Magnetic moments of LiPbV2F9 (C2/c)

The starting structure is that of NaPbFe2F9 (C2/c), with Fe replaced by V, and Na replaced by Li.

VASP relaxed the atoms and the lattice in PBE+U, with PBE PAW potentials (Li_sv, F, V_pv, Pb_d), a 520 eV cutoff, Gaussian smearing of 0.05 eV, U = 3.25 eV on V d and 4×4×3 k-points along the computed cell's own vectors. r2SCAN was run once at that geometry, with no U, from the same starting spins. The spins are collinear and spin–orbit coupling is left out, so no moment has an orbital part. An atom's moment is the part within a sphere round it, so the atoms' moments needn't add up to the cell's. In a test, such moments on V to Ni lay typically 0.2 to 0.4 μB from measured ordered moments. In a test, a search of spin orders like the one below ended with antiparallel spins for three in four known antiferromagnets, and with parallel ones for seven in eight ferromagnets.

Computing times, on virtual CPUs of a shared Intel Xeon server
Method | k-points | Work | Runs | Total CPU time
PBE+U (VASP) | 4×4×3 | 1 cell of 26 atoms, relaxed | 6 | 56 h
r2SCAN (VASP) | 4×4×3 | 1 cell of 26 atoms, fixed geometry | 1 | 9 h
A total includes any relaxation, mostly from another method's geometry, and further runs for band edges, spin states, other properties or references, whose cells and meshes can differ.

The atoms moved far, or the cell changed much in shape, as it relaxed. So its bonds may not be those of the starting structure. The PBE+U formation energy is against the pure elements, each relaxed by the same method but with no U on V. It includes the fitted corrections of Wang et al. (2021) that the Materials Project uses: −0.462 eV for each F and −1.700 eV for each V. In a test on known compounds, such values lay typically 0.05 eV per atom from measured enthalpies, and over 0.18 in one case of ten. It doesn't show whether the crystal is stable against other compounds.

The crystal is monoclinic (C2/c). Its 26-atom cell in JSON:
{"lattice_angstrom": [[3.3963, -6.9761, 0.0867], [3.3963, 6.9761, 0.0867], [-0.2336, 0.0, 7.6812]], "species": ["Li", "Li", "F", "F", "F", "F", "F", "F", "F", "F", "F", "F", "F", "F", "F", "F", "F", "F", "F", "F", "V", "V", "V", "V", "Pb", "Pb"], "fractional": [[0.0, 0.5, 0.0], [0.5, 0.0, 0.5], [0.9182, 0.1949, 0.4542], [0.0818, 0.8051, 0.5458], [0.8051, 0.0818, 0.0458], [0.1949, 0.9182, 0.9542], [0.0306, 0.9694, 0.25], [0.9694, 0.0306, 0.75], [0.9444, 0.5244, 0.2528], [0.0556, 0.4756, 0.7472], [0.4756, 0.0556, 0.2472], [0.5244, 0.9444, 0.7528], [0.3128, 0.666, 0.4702], [0.6872, 0.334, 0.5298], [0.334, 0.6872, 0.0298], [0.666, 0.3128, 0.9702], [0.7353, 0.6988, 0.988], [0.2647, 0.3012, 0.012], [0.3012, 0.2647, 0.512], [0.6988, 0.7353, 0.488], [0.0, 0.0, 0.5], [0.0, 0.0, 0.0], [0.0, 0.5, 0.5], [0.5, 0.0, 0.0], [0.571, 0.429, 0.25], [0.429, 0.571, 0.75]]}

Spin moments in μB, in the same order of atoms:
PBE+U: 0.00 0.00 0.00 0.00 0.00 0.00 0.00 0.00 0.00 0.00 0.00 0.00 0.00 0.00 0.00 0.00 0.00 0.00 0.00 0.00 1.88 −1.88 −1.90 1.90 0.00 0.00
r2SCAN: 0.00 0.00 −0.01 −0.01 0.01 0.01 0.00 0.00 0.00 0.00 0.00 0.00 0.00 0.00 0.00 0.00 0.00 0.00 0.00 0.00 1.83 −1.83 −1.86 1.86 0.00 0.00

Property | Method and value
Net spin moment of the 26-atom cell | PBE+U gives 0.00 μB, r2SCAN gives 0.00 μB
Formation energy | PBE+U gives −3.096 eV/atom
Volume | PBE+U gives 14.01 Å³ per atom

In PBE+U the state given has antiparallel spins that cancel, and a gap at the computed k-points. Its spins started with sizes of 3 μB on V. The crystal was first relaxed from a start with parallel spins, and two other patterns of signs were then tried at that geometry. The lower lay 3 meV per atom of V below the first state, so it was relaxed in its turn and is the one given. The first had parallel spins, with a net moment of 8.00 μB for this cell. So small a difference leaves the true order open. The relaxation kept the symmetry of the atoms and their starting spins. Any distortions of under 0.02 Å were then averaged out.